Relaxed structures: TaNb5N6

In TaNb5N6, a fraction x of the Nb atoms was replaced by V. Every composition used one cell of 12 atoms with 5 of these sites, and the atoms and the lattice relaxed.

TaNb5N6 (P-62m), relaxed in r2SCAN (VASP):
{"group": "P-62m", "cell": {"a": 5.138, "c": 5.592}, "sites": [["N", "6i", 0, 0.6698, 0.2505], ["Nb", "2d", "1/3", "2/3", 0.5], ["Nb", "3f", 0, 0.3345, 0], ["Ta", "1b", 0, 0, 0.5]]}

TaNb4VN6 (Amm2), relaxed in PBEsol (VASP):
{"group": "Amm2", "cell": {"a": 5.454, "b": 8.783, "c": 5.069}, "sites": [["N", "4c", 0.2462, 0, 0.6635], ["N", "8f", 0.246, 0.1626, 0.1685], ["Nb", "4d", 0, 0.1673, 0.8323], ["Nb", "4e", 0.5, 0.1668, 0.5004], ["Ta", "2b", 0.5, 0, 0.9999], ["V", "2a", 0, 0, 0.334]]}

TaNb2V3N6 (Amm2), relaxed in PBEsol (VASP):
{"group": "Amm2", "cell": {"a": 5.33, "b": 8.602, "c": 4.943}, "sites": [["N", "4c", 0.2549, 0, 0.6547], ["N", "8f", 0.2549, 0.1659, 0.1729], ["Nb", "4d", 0, 0.1668, 0.8328], ["Ta", "2b", 0.5, 0, 0.9997], ["V", "2a", 0, 0, 0.3338], ["V", "4e", 0.5, 0.1668, 0.4999]]}

TaNbV4N6 (Amm2), relaxed in PBEsol (VASP):
{"group": "Amm2", "cell": {"a": 5.264, "b": 8.449, "c": 4.904}, "sites": [["N", "4c", 0.25, 0, 0.3319], ["N", "8f", 0.2501, 0.1735, 0.8343], ["Nb", "2a", 0, 0, 0.6662], ["Ta", "2b", 0.5, 0, 0.9992], ["V", "4d", 0, 0.1668, 0.167], ["V", "4e", 0.5, 0.1663, 0.4999]]}

TaV5N6 (P-62m), relaxed in PBEsol (VASP):
{"group": "P-62m", "cell": {"a": 4.825, "c": 5.189}, "sites": [["N", "6i", 0, 0.66, 0.2447], ["Ta", "1b", 0, 0, 0.5], ["V", "2d", "1/3", "2/3", 0.5], ["V", "3f", 0, 0.3337, 0]]}
